Orthorhombic CaNi2PtAl2 from first principles

CaNi2PtAl2 was modelled from CaNi3Al2 (P6/mmm) by replacing 33.3% of the Ni by Pt in an ordered pattern.

Our DFT code relaxed the cell in r2SCAN, with our DFT code's soft PAW datasets, plane waves to 500 eV, Gaussian smearing of 0.1 eV. A copy was also relaxed with the hybrid HSE06 (our DFT code) and PBEsol (our DFT code).

Computing times, on virtual CPUs of a shared AMD EPYC server
Method | k-points | One run
r2SCAN (our DFT code) | 8×8×10 | 72 s on 1 CPU
r2SCAN (VASP) | 8×8×10 | not given
PBEsol (our DFT code) | 8×8×10 | 52 s on 1 CPU
r2SCAN+rVV10 (our DFT code) | 8×8×10 | 48 s on 1 CPU
HSE06 (our DFT code) | 7×7×8 | 47 s on 4 CPUs
PBEsol+DMFT (w2dynamics) | 10×8×8 | not given
One run is the wall time to compute the 6-atom cell from scratch, at fixed geometry with those k-points, plus any analysis of its bands, orbitals and charges, which differs between methods. DMFT's k-points and times are for primitive cells, which can have fewer atoms, and one run covers its bands and all the iterations of its loop.

The properties listed below are for a state with no moment on Ni. HSE06 tends to make a metal's bands too wide and its moments too large, so a GGA is often nearer to measurement. The density of states is a broadened average over interpolated bands, and can be 20% or more from the value at the Fermi level itself.

The crystal is orthorhombic (Cmmm). Its primitive cell in POSCAR format:
CaNi2PtAl2
1.0
5.1899 0 0
-2.5949 4.7419 0
0 0 3.8223
Al Ca Pt Ni
2 1 1 2
Direct
0.323 0.6459 0
0.677 0.3541 0
0 0 0
0.5 0 0.5
0.5 0.5 0.5
0 0.5 0.5

At 0 K, r2SCAN finds no imaginary vibration at the zone centre. Its r2SCAN energy of mixing from CaNi3Al2 and CaPt3Al2 in the P6/mmm structure is −44 meV/atom.

Formation energy (eV/atom): r2SCAN gives −0.729, HSE06 gives −0.767, PBEsol gives −0.695
Volume per atom (Å³): r2SCAN gives 15.68, HSE06 gives 15.76, PBEsol gives 15.49
Bulk modulus (GPa): HSE06 gives 122, PBEsol gives 127
Density of states within 0.4 eV of E_F (states/eV per atom): r2SCAN gives 0.38, HSE06 gives 0.25, PBEsol gives 0.41
Shear modulus (GPa): HSE06 gives 76, PBEsol gives 75

It has no band gap in r2SCAN. It has none in HSE06 either. GAM in the program VASP disagrees on the formation energy, giving −0.394 eV/atom. RPA@r2SCAN in the program VASP has no result, as it didn't converge within the allowed steps. Dynamical mean-field theory (PBEsol+DMFT in w2dynamics; U = 8.5 eV and J = 0.93 eV on Ni d) describes the paramagnet at 600 K. Such results depend on U and J. The paramagnet is a Fermi liquid. It has a mass enhancement of 1.1 and no large unscreened d moment.